Relaxed structures: Sb2AsPF

Biaxial strain was applied to Sb2AsPF in the (001) plane. Positive strain is tensile. Indices refer to the conventional cell of the ordered crystal (C2/m). The atoms and the rest of the lattice relaxed, so that the only stress is the imposed one.

Sb2AsPF (C2/m), -2% biaxial strain in the (001) plane, relaxed in PBE+D3(BJ) (VASP):
{"group": "C2/m", "cell": {"a": 10.678, "b": 3.839, "c": 11.388, "beta": 114.89}, "sites": [["As", "4i", 0.1161, 0, 0.5022], ["F", "4i", 0.0675, 0.5, 0.7281], ["P", "4i", 0.1651, 0.5, 0.085], ["Sb", "4i", 0.0907, 0, 0.9115], ["Sb", "4i", 0.2389, 0.5, 0.6812]]}

Sb2AsPF (C2/m), -1% biaxial strain in the (001) plane, relaxed in PBE+D3(BJ) (VASP):
{"group": "C2/m", "cell": {"a": 10.787, "b": 3.878, "c": 11.325, "beta": 115.21}, "sites": [["As", "4i", 0.115, 0, 0.5016], ["F", "4i", 0.0691, 0.5, 0.7285], ["P", "4i", 0.1669, 0.5, 0.0853], ["Sb", "4i", 0.091, 0, 0.9121], ["Sb", "4i", 0.2378, 0.5, 0.681]]}

Sb2AsPF (C2/m), +1% biaxial strain in the (001) plane, relaxed in PBE+D3(BJ) (VASP):
{"group": "C2/m", "cell": {"a": 11.004, "b": 3.957, "c": 11.22, "beta": 115.9}, "sites": [["As", "4i", 0.1126, 0, 0.5001], ["F", "4i", 0.0717, 0.5, 0.7288], ["P", "4i", 0.1697, 0.5, 0.0853], ["Sb", "4i", 0.0921, 0, 0.9124], ["Sb", "4i", 0.235, 0.5, 0.6799]]}

Sb2AsPF (C2/m), +2% biaxial strain in the (001) plane, relaxed in PBE+D3(BJ) (VASP):
{"group": "C2/m", "cell": {"a": 11.113, "b": 3.996, "c": 11.178, "beta": 116.31}, "sites": [["As", "4i", 0.1113, 0, 0.4992], ["F", "4i", 0.0734, 0.5, 0.7291], ["P", "4i", 0.1708, 0.5, 0.085], ["Sb", "4i", 0.0928, 0, 0.9121], ["Sb", "4i", 0.2338, 0.5, 0.6792]]}

Sb2AsPF (C2/m), +2% biaxial strain in the (001) plane, other dimensions held, relaxed in PBE+D3(BJ) (VASP):
{"group": "C2/m", "cell": {"a": 11.114, "b": 3.996, "c": 11.314, "beta": 116.01}, "sites": [["As", "4i", 0.1119, 0, 0.5006], ["F", "4i", 0.074, 0.5, 0.7295], ["P", "4i", 0.1713, 0.5, 0.0849], ["Sb", "4i", 0.0935, 0, 0.9143], ["Sb", "4i", 0.2327, 0.5, 0.6785]]}
